Orthorhombic Sc2MnS from first principles

This crystal was derived from Sc2CuS (Cmcm) by replacing Cu by Mn.

How was it computed?
The geometry is from r2SCAN (VASP, 500 eV cutoff) under symmetry constraints. Values from PBEsol (VASP) and the machine-learned potential PET-OMat-S follow a separate relaxation.

Computing times, on virtual CPUs of a shared Intel Xeon server
Method | k-points | One run
r2SCAN (VASP) | 11×11×11 | 7.5 min on 16 CPUs
PBEsol (VASP) | 11×11×11 | 3 min on 8 CPUs
PET-OMat-S | n/a | under 1 s on 1 CPU
One run is the wall time to compute the 8-atom cell from scratch, at fixed geometry with those k-points, plus any analysis of its bands, orbitals and charges, which differs between methods.

The properties listed below are for a state with no moment on Mn. The formation energy's elemental references include antiferromagnetic fcc Mn and the S8 molecule. The density of states is a broadened average over interpolated bands, and can be 20% or more from the value at the Fermi level itself.

Where are the atoms?
The crystal is orthorhombic, Cmcm (No. 63), with a = 3.916 Å, b = 20.623 Å, c = 3.509 Å. Its sites are S 4c (0, 0.1938, 1/4); Sc 4c (0, 0.0682, 1/4), 4c (0, 0.3219, 1/4); Mn 4c (0, 0.4705, 1/4).

What does the calculation predict?
Method | Formation energy (eV/atom) | Volume per atom (Å³) | Bulk modulus (GPa) | Density of states at E_F (states/eV per atom)
r2SCAN | −0.903 | 17.72 | n/a | 0.81
PBEsol | −0.964 | 17.12 | n/a | 0.97
PET-OMat-S | −0.925 | 17.90 | 88 | n/a

It has no band gap in r2SCAN, and the states at the Fermi level are mainly Mn d and Sc d.

What is known of its stability?
At 0 K, PET-OMat-S finds no imaginary vibration in a supercell of 32 atoms.